Monoclinic Ga2Al3BSb2As4 from first principles

Ga2Al3BSb2As4 was built from Ga2Al3BAs6 (Cm; itself made from AlAs by substitution) by replacing 33.3% of the As by Sb in an ordered pattern.

We optimised the atoms and lattice with plane-wave r2SCAN in VASP, keeping the symmetry. We then ran the hybrid HSE06 (VASP) on the result. For comparison we relaxed it with PBEsol (GPAW).

Computing times, on virtual CPUs of a shared Intel Xeon server
Method | k-points | One run
r2SCAN (VASP) | 6×4×6 | not given
r2SCAN (GPAW) | 6×4×6 | 18 min on 8 CPUs
PBEsol (GPAW) | 6×4×6 | 5.5 min on 8 CPUs
B3LYP (VASP) | 3×2×3 | not given
HSE06 (VASP) | 3×2×3 | not given
One run is the wall time to compute the 12-atom cell from scratch, at fixed geometry with those k-points, plus any analysis of its bands, orbitals and charges, which differs between methods.

Spin-orbit coupling is left out of the properties listed below, though the crystal holds Sb.

data_Ga2Al3BSb2As4
_symmetry_space_group_name_H-M 'Cm'
_symmetry_Int_Tables_number 8
_cell_length_a 20.986
_cell_length_b 4.032
_cell_length_c 6.984
_cell_angle_alpha 90
_cell_angle_beta 109.18
_cell_angle_gamma 90
loop_
_atom_site_label
_atom_site_fract_x
_atom_site_fract_y
_atom_site_fract_z
B1 0.9951 0 0.0068
Al1 0.3404 0 0.6647
Al2 0.6708 0 0.3445
Al3 0.5004 0 0.494
Ga1 0.8387 0 0.1792
Ga2 0.1578 0 0.818
As1 0.4647 0 0.8204
As2 0.7967 0 0.4643
Sb1 0.1115 0 0.1173
As3 0.962 0 0.2697
Sb2 0.2887 0 0.9553
As4 0.6231 0 0.616

Property | r2SCAN | HSE06 | PBEsol
Band gap (eV) | 0.00 | 0.39 | 0.00
Formation energy (eV/atom) | −0.223 | n/a | −0.092
Volume per atom (Å³) | 23.26 | n/a | 23.14

It has no band gap in r2SCAN.

At 0 K, the machine-learned potential MACE-MPA-0 finds no imaginary vibration in a supercell of 24 atoms. Its r2SCAN energy of mixing from Ga2Al3BAs6 and Ga2Al3BSb6 in the Cm structure is +52 meV/atom.